Magnetic moments of Rb2Li3CrO4 (Ibam)

The starting structure is that of Cs2Li3GaO4 (Ibam), with Ga replaced by Cr, and Cs replaced by Rb.

VASP relaxed the atoms and the lattice in PBE+U, with PBE PAW potentials (Li_sv, O, Cr_pv, Rb_sv), a 520 eV cutoff, Gaussian smearing of 0.05 eV, U = 3.7 eV on Cr d and 5×5×5 k-points along the computed cell's own vectors. r2SCAN was run once at that geometry, with no U, from the same starting spins. Its potential for Cr has the 3p shell in the core. The spins are collinear and spin–orbit coupling is left out, so no moment has an orbital part. An atom's moment is the part within a sphere round it, so the atoms' moments needn't add up to the cell's. In a test, such moments on V to Ni lay typically 0.2 to 0.4 μB from measured ordered moments. In a test, a search of spin orders like the one below ended with antiparallel spins for three in four known antiferromagnets, and with parallel ones for seven in eight ferromagnets.

Computing times, on virtual CPUs of a shared server
Method | k-points | Work | Runs | Total CPU time
PBE+U (VASP) | 5×5×5 | 1 cell of 20 atoms, relaxed | 4 | 1.7 h
r2SCAN (VASP) | 5×5×5 | 1 cell of 20 atoms, fixed geometry | 1 | 69 min
A total includes any relaxation, mostly from another method's geometry, and further runs for band edges, spin states, other properties or references, whose cells and meshes can differ.

The PBE+U formation energy is against the pure elements, each relaxed by the same method but with no U on Cr. It includes the fitted corrections of Wang et al. (2021) that the Materials Project uses: −0.687 eV for each O and −1.999 eV for each Cr. In a test on known compounds, such values lay typically 0.05 eV per atom from measured enthalpies, and over 0.18 in one case of ten. It doesn't show whether the crystal is stable against other compounds.

Property | Method and value
Net spin moment of the 20-atom cell | PBE+U gives 6.00 μB, r2SCAN gives 5.99 μB
Formation energy | PBE+U gives −1.920 eV/atom
Volume | PBE+U gives 14.49 Å³ per atom

In PBE+U the state given has parallel spins, and a gap at the computed k-points. Its spins started with sizes of 4 μB on Cr. The crystal was first relaxed from a start with parallel spins, and one other pattern of signs was then tried at that geometry. The first state is the one given. The other had antiparallel spins that cancel, and lay within 1 meV per atom of Cr of it, above or below. So small a difference leaves the true order open. The relaxation kept the symmetry of the atoms and their starting spins. Any distortions of under 0.02 Å were then averaged out.

The crystal is orthorhombic (Ibam). Its 20-atom cell in extended XYZ format, in Å:
20
Lattice="-2.4886 5.1151 5.6926 2.4886 -5.1151 5.6926 2.4886 5.1151 -5.6926" pbc="T T T"
Li 2.489 2.469 2.846
Li 0 7.584 2.846
Li 2.489 -2.469 2.846
Li 2.489 0 2.846
Li 0 2.646 2.846
Li 0 5.115 2.846
O 3.81 -1.265 1.992
O 1.167 -1.265 3.701
O 1.322 6.38 1.992
O 1.167 -1.265 7.684
O -1.322 6.38 3.701
O 1.322 3.85 3.701
O 1.322 6.38 -1.992
O 1.167 1.265 1.992
Cr 0 0 8.539
Cr 0 0 2.846
Rb 1.128 3.77 0
Rb 1.361 1.345 5.693
Rb -1.128 3.77 5.693
Rb 3.617 1.345 0

Spin moments in μB, in the same order of atoms:
PBE+U: 0.00 0.00 0.00 0.00 0.00 0.00 0.00 0.00 0.00 0.00 0.00 0.00 0.00 0.00 2.83 2.83 0.00 0.00 0.00 0.00
r2SCAN: 0.00 0.00 0.00 0.00 0.00 0.00 0.02 0.02 0.02 0.02 0.02 0.02 0.02 0.02 2.73 2.73 0.00 0.00 0.00 0.00